Trigonal Sc3InAl4N8 from first principles

This crystal was modelled from ScAlN2 (R-3m; itself made from ScN by substitution) by replacing 25% of the Sc by Ga in an ordered pattern, then replacing Ga by In.

How was it computed?
We optimised the atoms and lattice with plane-wave PBE in VASP, keeping the symmetry. For comparison we relaxed it with the machine-learned potential PET-MAD-S 1.6+D3(BJ).

Computing times, on virtual CPUs of a shared server
Method | k-points | One run
PBE (VASP) | 5×5×5 | 3 min on 1 CPU
revTPSS (VASP) | 5×5×5 | 3.9 min on 2 CPUs
PET-MAD-S 1.6+D3(BJ) | n/a | under 1 s on 1 CPU
One run is the wall time to compute the 16-atom cell from scratch, at fixed geometry with those k-points, plus any analysis of its bands, orbitals and charges, which differs between methods.

What does the calculation predict?
Property | PBE | PET-MAD-S 1.6+D3(BJ)
Band gap (eV) | 1.41 | n/a
Formation energy (eV/atom) | −1.187 | −1.572
Volume per atom (Å³) | 10.17 | 9.77
Bulk modulus (GPa) | n/a | 229
Harmonic-mean electron mass (m_e) | 0.457 | n/a
Harmonic-mean hole mass (m_e) | 0.50 | n/a

In PBE the gap is direct; the valence edge is mainly N p; the conduction edge is mainly Sc d.

What is known of its stability?
At 0 K, PET-MAD-S 1.6+D3(BJ) finds no imaginary vibration at the zone centre.

Where are the atoms?
Trigonal, R-3m (No. 166, hexagonal axes), with a = 6.123 Å, c = 15.042 Å
N 6c (0, 0, 0.2451), 18h (0.1684, 0.3369, 0.0926)
Al 9d (0, 1/2, 1/2), 3b (0, 0, 1/2)
In 3a (0, 0, 0)
Sc 9e (0, 1/2, 0)

Sc has 6 N at 2.21 to 2.24 Å; Al has 6 N at 2.07 to 2.12 Å; In has 6 N at 2.27 Å.